Relaxed structures: Ge3SSeTe

In Ge3SSeTe, every Ge atom was replaced by Cd, Sn or Pb. Each began in the structure of Ge3SSeTe, and the atoms and the lattice relaxed within its symmetry.

Ge3SSeTe (Cm), relaxed in PBEsol:
{"group": "Cm", "cell": {"a": 7.079, "b": 3.962, "c": 9.626, "beta": 91.09}, "sites": [["Ge", "2a", 0.0074, 0, 0.0248], ["Ge", "2a", 0.1723, 0.5, 0.3246], ["Ge", "2a", 0.3351, 0, 0.6525], ["S", "2a", 0.2943, 0, 0.1807], ["Se", "2a", 0.4667, 0.5, 0.495], ["Te", "2a", 0.1402, 0.5, 0.8434]]}

Cd3SSeTe (P3m1), relaxed in PBEsol:
{"group": "P3m1", "cell": {"a": 3.987, "c": 9.981}, "sites": [["Cd", "1a", 0, 0, 0.9698], ["Cd", "1b", "1/3", "2/3", 0.3482], ["Cd", "1c", "2/3", "1/3", 0.6712], ["S", "1b", "1/3", "2/3", 0.8225], ["Se", "1a", 0, 0, 0.508], ["Te", "1c", "2/3", "1/3", 0.1593]]}

Sn3SSeTe (Cm), held on the lattice of Ge3SSeTe, relaxed in PBEsol:
{"group": "Cm", "cell": {"a": 7.083, "b": 3.963, "c": 9.622, "beta": 91.13}, "sites": [["S", "2a", 0.3195, 0, 0.1782], ["Se", "2a", 0.4859, 0.5, 0.4891], ["Sn", "2a", 0.1528, 0.5, 0.325], ["Sn", "2a", 0.3191, 0, 0.6535], ["Sn", "2a", 0.4861, 0.5, 0.0319], ["Te", "2a", 0.1526, 0.5, 0.8432]]}
